Relaxed structures: BaVF6

Films of BaVF6 with (11-20) faces were cut to different thicknesses. Each has the bulk's composition, and bare surfaces. Indices refer to the conventional cell of the ordered crystal (R-3m). The in-plane lattice was held at the bulk's, and all atoms relaxed.

BaVF6 (R-3m), spin-polarized, relaxed in PBEsol:
{"group": "R-3m", "cell": {"a": 7.372, "c": 7.065}, "sites": [["Ba", "3a", 0, 0, 0], ["F", "18h", 0.1004, 0.5502, 0.3207], ["V", "3b", 0, 0, 0.5]]}

The (11-20) surface of BaVF6 (R-3m), 3.7 Å film, spin-polarized, relaxed in HSE06:
8
Lattice="4.919 0.0112 0 -1.4457 6.2659 0 0 0 15.5761" pbc="T T F"
F 3.448 0.863 6.515
F 0.025 5.414 6.515
V 2.459 0.006 7.788
F 1.386 1.566 7.788
Ba -0.723 3.133 7.788
F 2.088 4.711 7.788
F 3.448 0.863 9.061
F 0.025 5.414 9.061

The (11-20) surface of BaVF6 (R-3m), 3.7 Å film, spin-polarized, relaxed in PBEsol:
8
Lattice="4.8646 0 0 -1.4439 6.1822 0 0 0 15.5761" pbc="T T F"
F 3.488 0.827 6.541
F -0.067 5.356 6.541
V 2.432 0 7.788
F 1.419 1.611 7.788
Ba -0.722 3.091 7.788
F 2.002 4.571 7.788
F 3.488 0.827 9.035
F -0.067 5.356 9.035

The (11-20) surface of BaVF6 (R-3m), 3.7 Å film, spin-polarized, relaxed in r2SCAN:
8
Lattice="4.8865 0.0046 0 -1.4445 6.216 0 0 0 15.5761" pbc="T T F"
F 3.478 0.806 6.509
F -0.036 5.415 6.509
V 2.443 0.002 7.788
F 1.445 1.623 7.788
Ba -0.722 3.108 7.788
F 1.997 4.598 7.788
F 3.478 0.806 9.067
F -0.036 5.415 9.067

The (11-20) surface of BaVF6 (R-3m), 7.4 Å film, spin-polarized, relaxed in HSE06:
16
Lattice="4.919 0.0112 0 -1.4457 6.2659 0 0 0 19.2623" pbc="T T F"
F 3.537 0.806 6.419
F -0.064 5.471 6.419
V 2.459 0.006 7.594
F 1.563 1.641 7.677
F 1.91 4.636 7.677
Ba -0.723 3.133 8.012
F 3.567 0.656 8.979
F -0.094 5.621 8.979
F 0.629 2.488 10.283
F 2.844 3.789 10.283
Ba 0 0 11.25
F 2.633 1.503 11.585
F 0.84 4.774 11.585
V 1.737 3.139 11.668
F 0.659 2.338 12.843
F 2.814 3.939 12.843

The (11-20) surface of BaVF6 (R-3m), 7.4 Å film, spin-polarized, relaxed in PBEsol:
16
Lattice="4.8646 0 0 -1.4439 6.1822 0 0 0 19.2623" pbc="T T F"
F 3.607 0.778 6.503
F -0.187 5.404 6.503
V 2.432 0 7.594
F 1.54 1.652 7.621
F 1.881 4.53 7.621
Ba -0.722 3.091 8.041
F 3.534 0.649 8.998
F -0.113 5.533 8.998
F 0.609 2.442 10.264
F 2.812 3.74 10.264
Ba 0 0 11.221
F 2.603 1.439 11.641
F 0.818 4.743 11.641
V 1.71 3.091 11.669
F 0.535 2.313 12.759
F 2.886 3.87 12.759

The (11-20) surface of BaVF6 (R-3m), 7.4 Å film, spin-polarized, relaxed in r2SCAN:
16
Lattice="4.8865 0.0046 0 -1.4445 6.216 0 0 0 19.2623" pbc="T T F"
F 3.554 0.754 6.438
F -0.112 5.466 6.438
V 2.443 0.002 7.629
F 1.577 1.667 7.69
F 1.865 4.554 7.69
Ba -0.722 3.108 7.98
F 3.56 0.634 9.011
F -0.118 5.586 9.011
F 0.604 2.478 10.251
F 2.837 3.742 10.251
Ba 0 0 11.282
F 2.587 1.446 11.572
V 1.721 3.11 11.634
F 0.855 4.775 11.572
F 0.611 2.358 12.824
F 2.831 3.862 12.824

The (11-20) surface of BaVF6 (R-3m), 11.1 Å film, spin-polarized, relaxed in HSE06:
24
Lattice="4.919 0.0112 0 -1.4457 6.2659 0 0 0 22.9485" pbc="T T F"
F 3.621 0.772 6.52
F -0.148 5.505 6.52
V 2.459 0.006 7.641
F 1.581 1.664 7.639
F 1.893 4.613 7.639
Ba -0.723 3.133 7.919
F 3.568 0.654 9.01
F -0.095 5.623 9.01
F 0.558 2.483 10.205
F 2.915 3.794 10.205
Ba 0 0 11.474
F 2.541 1.53 11.474
V 1.737 3.139 11.474
F 0.933 4.747 11.474
F 0.558 2.483 12.744
F 2.915 3.794 12.744
F 3.568 0.654 13.938
F -0.095 5.623 13.938
Ba -0.723 3.133 15.03
V 2.459 0.006 15.307
F 1.581 1.664 15.309
F 1.893 4.613 15.309
F 3.621 0.772 16.428
F -0.148 5.505 16.428

The (11-20) surface of BaVF6 (R-3m), 11.1 Å film, spin-polarized, relaxed in PBEsol:
24
Lattice="4.8646 0 0 -1.4439 6.1822 0 0 0 22.9485" pbc="T T F"
F 3.601 0.754 6.515
F -0.18 5.428 6.515
V 2.432 0 7.643
F 1.568 1.663 7.643
F 1.853 4.519 7.643
Ba -0.722 3.091 7.973
F 3.545 0.625 9.011
F -0.124 5.557 9.011
F 0.528 2.421 10.189
F 2.893 3.761 10.189
Ba 0 0 11.474
F 2.541 1.47 11.474
V 1.71 3.091 11.474
F 0.879 4.713 11.474
F 0.528 2.421 12.76
F 2.893 3.761 12.76
F 3.545 0.625 13.937
F -0.124 5.557 13.937
Ba -0.722 3.091 14.976
V 2.432 0 15.305
F 1.568 1.663 15.306
F 1.853 4.519 15.306
F 3.601 0.754 16.433
F -0.18 5.428 16.433

The (11-20) surface of BaVF6 (R-3m), 11.1 Å film, spin-polarized, relaxed in r2SCAN:
24
Lattice="4.8865 0.0046 0 -1.4445 6.216 0 0 0 22.9485" pbc="T T F"
F 3.628 0.741 6.545
F -0.186 5.48 6.545
V 2.443 0.002 7.675
F 1.596 1.684 7.672
F 1.846 4.536 7.672
Ba -0.722 3.108 7.923
F 3.566 0.63 9.046
F -0.124 5.59 9.046
F 0.534 2.466 10.198
F 2.908 3.755 10.198
Ba 0 0 11.474
F 2.53 1.492 11.474
V 1.721 3.11 11.474
F 0.912 4.729 11.474
F 0.534 2.466 12.751
F 2.908 3.755 12.751
F 3.566 0.63 13.903
F -0.124 5.59 13.903
Ba -0.722 3.108 15.025
V 2.443 0.002 15.273
F 1.596 1.684 15.276
F 1.846 4.536 15.276
F 3.628 0.741 16.403
F -0.186 5.48 16.403
